Crystal record: SrPtZn2Ga (Imm2)

SrPtZn2Ga was built from SrCuZn2Ga (Imm2) by replacing Cu by Pt.

Structure relaxed by r2SCAN in our DFT code. Relaxed separately: the hybrid HSE06 (our DFT code).

Computing times, on virtual CPUs of a shared AMD EPYC server
Method | k-points | One run
r2SCAN (our DFT code) | 9×9×9 | 76 s on 1 CPU
r2SCAN+SOC (our DFT code) | 9×9×9 | 2.7 min on 2 CPUs
OFR2 (VASP) | 9×9×9 | not given
HSE06 (our DFT code) | 7×7×7 | 90 s on 4 CPUs
HSE12+SOC (our DFT code) | 7×7×7 | 3.1 min on 16 CPUs
One run is the wall time to compute the 5-atom cell from scratch, at fixed geometry with those k-points, plus any analysis of its bands, orbitals and charges, which differs between methods.

The plasma energy is the unscreened one, from the bands' slopes on the Fermi surface, which was sampled on a fine grid of its own, and not on the k-mesh. It is not the plasmon's energy, which is shifted by transitions between bands. Among metals that have been measured, Drude fits to optical data mostly come within 10% of such values for simple and noble metals. They are up to about 40% lower for transition metals and their compounds, and lower still for strongly correlated ones. The mean over directions is a root mean square. Spin-orbit coupling can matter with Pt: in tests on metals with 5d elements, it lowered the plasma energy by 5% typically and 17% at most. The product ρλ of resistivity and mean free path follows from the Fermi surface alone, which was sampled on a fine grid of its own, and not on the k-mesh. It assumes one mean free path λ for all electrons, and gives neither ρ nor λ by itself. The smaller it is, the less resistivity a thin film's or wire's surfaces add. As a guide to real films it is rough: among metals that have been measured, fits to resistivity against thickness match it for some, and are larger for most, at times tenfold. The mean over directions is a harmonic one. Spin-orbit coupling can matter with Pt: in tests on W and Pt, it raised ρλ by 10 to 25%. HSE06 tends to make a metal's bands too wide and its moments too large, so a GGA is often nearer to measurement.

data_SrPtZn2Ga
_symmetry_space_group_name_H-M 'Imm2'
_symmetry_Int_Tables_number 44
_cell_length_a 4.271
_cell_length_b 4.384
_cell_length_c 10.733
_cell_angle_alpha 90
_cell_angle_beta 90
_cell_angle_gamma 90
loop_
_atom_site_label
_atom_site_fract_x
_atom_site_fract_y
_atom_site_fract_z
Pt1 0 0 0.6211
Zn1 0 0 0.3851
Zn2 0.5 0 0.2463
Ga1 0 0.5 0.2464
Sr1 0 0 0.0005

Property | Method and value
Formation energy (eV/atom) | r2SCAN gives −0.582, HSE06 gives −0.561
Volume per atom (Å³) | r2SCAN gives 20.09, HSE06 gives 20.69
Drude plasma energy (mean over directions), in eV | r2SCAN gives 5.31
Resistivity times mean free path, ρλ (mean over directions), in 10⁻¹⁶ Ω m² | r2SCAN gives 13.3

It has no band gap in r2SCAN. It has none in HSE06 or HSE12+SOC either.

At 0 K, PBEsol in our DFT code finds no imaginary vibration in a supercell of 135 atoms.